CeHf (R-3m)

The starting structure is that of Ce (Fm-3m), with half of the Ce replaced by Hf in one ordered arrangement.

We optimised the atoms and lattice with plane-wave PBEsol in VASP, keeping the symmetry. For comparison we relaxed it with the machine-learned potential PET-OMat-S and TPSS (VASP).

Computing times, on virtual CPUs of a shared server
Method | k-points | One run
PBEsol (VASP) | 15×15×15 | 2.6 min on 1 CPU
TPSS (VASP) | 15×15×15 | 2 min on 8 CPUs
PET-OMat-S | n/a | under 1 s on 1 CPU
One run is the wall time to compute the 2-atom cell from scratch, at fixed geometry with those k-points, plus any analysis of its bands, orbitals and charges, which differs between methods.

A machine-learned potential finds that this structure, once disturbed, distorts and gains at least 14 meV per atom. The density of states is a broadened average over interpolated bands, and can be 20% or more from the value at the Fermi level itself. The Fermi velocity is from interpolated bands, which at times puts it 10 to 20% too low.

data_CeHf
_symmetry_space_group_name_H-M 'R-3m'
_symmetry_Int_Tables_number 166
_cell_length_a 3.171
_cell_length_b 3.171
_cell_length_c 16.135
_cell_angle_alpha 90
_cell_angle_beta 90
_cell_angle_gamma 120
loop_
_atom_site_label
_atom_site_fract_x
_atom_site_fract_y
_atom_site_fract_z
Ce1 0 0 0
Hf1 0 0 0.5

Property | PBEsol | PET-OMat-S | TPSS
Formation energy (eV/atom) | 0.196 | 0.168 | 0.200
Volume per atom (Å³) | 23.42 | 25.00 | 24.22
Bulk modulus (GPa) | n/a | 61 | n/a
Density of states at E_F (states/eV per atom) | 2.37 | n/a | 2.38
Mean Fermi velocity (10⁵ m/s) | 2.7 | n/a | 2.6

It has no band gap in PBEsol, and the states at the Fermi level are mainly Ce f and Hf d.

At 0 K, PET-OMat-S finds it unstable, with imaginary vibration in a supercell of 64 atoms (down to 57i cm⁻¹). In PBEsol it is unstable against its elements.